Crystal record: CaMg2CdTe3Se (P1)

This crystal was derived from CaMg2MnSe4 (I4/mmm) by replacing Mn by Cd, then replacing 75% of the Se by Te in an ordered pattern, then rearranging the Se and Te atoms into a pattern of space group P1.

Method
The geometry is from HSE06 (VASP, 450 eV cutoff). Values from r2SCAN (VASP) and the machine-learned potential PET-OMat-S follow a separate relaxation.

Computing times, on virtual CPUs of a shared Intel Xeon server
Method | k-points | One run
HSE06 (VASP) | 2×2×2 | not given
r2SCAN (VASP) | 4×4×3 | not given
GLLB-SC (GPAW) | 4×4×3 | 7.3 min on 4 CPUs
sX-LDA (VASP) | 2×2×2 | not given
PET-OMat-S | n/a | under 1 s on 1 CPU
One run is the wall time to compute the 16-atom cell from scratch, at fixed geometry with those k-points, plus any analysis of its bands, orbitals and charges, which differs between methods. Semilocal runs correct the energies, forces and stresses of HSE06 (VASP) for a coarse k-mesh, and a single run's time leaves them out.

Spin-orbit coupling is left out of the properties listed below, though the crystal holds Te. The HSE06 k-mesh is coarse, which can put its gap about 0.05 eV off.

Structure
The crystal is triclinic (P1). Its primitive cell in extended XYZ format, in Å:
16
Lattice="-3.1772 2.9998 5.8456 3.1642 -3.0215 5.8488 6.3238 6.0041 -0.0182" pbc="T T T"
Mg 3.022 0.346 8.641
Mg 3.504 6.008 8.736
Mg 2.944 0.015 3.084
Mg 3.692 5.873 2.942
Ca 3.153 -2.889 5.978
Ca 3.122 2.875 5.82
Cd 0.272 -0.019 5.754
Cd 0.333 5.922 5.8
Se 2.987 0 5.886
Se 6.351 5.638 2.967
Te 3.177 5.986 5.763
Te -0.079 2.901 5.754
Te 6.287 3.041 5.95
Te 2.662 3.217 8.925
Te 0.037 -0.051 8.721
Te 2.698 2.991 2.707

Properties
Property | Method and value
Band gap (eV) | HSE06 gives 1.65, r2SCAN gives 1.29
Formation energy (eV/atom) | HSE06 gives −1.078, r2SCAN gives −1.116, PET-OMat-S gives −0.930
Volume per atom (Å³) | HSE06 gives 27.83, r2SCAN gives 27.91, PET-OMat-S gives 29.23
Bulk modulus (GPa) | PET-OMat-S gives 23

In HSE06 the gap is indirect. PBEsol in the program VASP disagrees on the band gap, giving 0.58 eV.

Stability
At 0 K, PET-OMat-S finds no imaginary vibration at the zone centre.